Computed properties of BaSr3Cl4I4 (I4mm)

This crystal was derived from SrClBr (P4/nmm) by replacing 25% of the Sr by Ba in an ordered pattern, then replacing Br by I.

Method
Structure relaxed by r2SCAN in our DFT code. Relaxed separately: the hybrid HSE06 (our DFT code) and PBEsol (our DFT code).

Computing times, on virtual CPUs of a shared AMD EPYC server
Method | k-points | One run
r2SCAN (our DFT code) | 4×4×4 | 1.7 min on 1 CPU
PBEsol (our DFT code) | 4×4×4 | 52 s on 1 CPU
r2SCAN+SOC (our DFT code) | 4×4×4 | 65 s on 4 CPUs
DD-r2SCANH (VASP) | 2×2×2 | not given
HSE06 (our DFT code) | 3×3×3 | 1.8 min on 2 CPUs
One run is the wall time to compute the 12-atom cell from scratch, at fixed geometry with those k-points, plus any analysis of its bands, orbitals and charges, which differs between methods. One run of DD-r2SCANH (VASP) leaves out the run for its permittivity. Semilocal runs correct the energies, forces and stresses of HSE06 (our DFT code) for a coarse k-mesh, and a single run's time leaves them out.

A machine-learned potential finds that this structure, once disturbed, distorts and gains at least 38 meV per atom. Spin-orbit coupling is left out of the properties listed below, though the crystal holds I. The formation energy's elemental references include the I2 molecule. The HSE06 k-mesh is coarse, which can put its gap about 0.05 eV off.

Structure
The crystal is tetragonal (I4mm). Its primitive cell in extended XYZ format, in Å:
12
Lattice="-5.4162 5.4162 0 -5.4162 -5.4162 0 5.4162 0 7.547" pbc="T T T"
Cl -0.076 0 3.798
Cl -5.34 0 3.798
Cl -2.708 -2.632 3.798
Cl -2.708 2.632 3.798
I 5.387 0 7.512
I 0.029 0 7.512
I 2.708 -2.679 7.512
I 2.708 2.679 7.512
Ba -8.124 0 2.153
Sr -2.708 0 2.14
Sr 0 2.708 5.421
Sr 0 -2.708 5.421

Properties
Property | r2SCAN | HSE06 | PBEsol
Band gap (eV) | 3.42 | 3.90 | 2.84
Formation energy (eV/atom) | −2.431 | −2.284 | −2.203
Volume per atom (Å³) | 36.90 | 36.89 | 35.16
Mean static permittivity | 9.2 | n/a | 9.5
Harmonic-mean electron mass (m_e) | n/a | 0.449 | n/a
Long-wavelength refractive index | 1.80 | n/a | 1.91

In r2SCAN the gap is nearly direct; the valence edge is mainly I p; the conduction edge is mainly Sr d and Sr s. The hybrid DD-r2SCANH in the program VASP disagrees on the band gap, giving 5.15 eV.

Stability
At 0 K, r2SCAN finds a vibration that is very soft or unstable.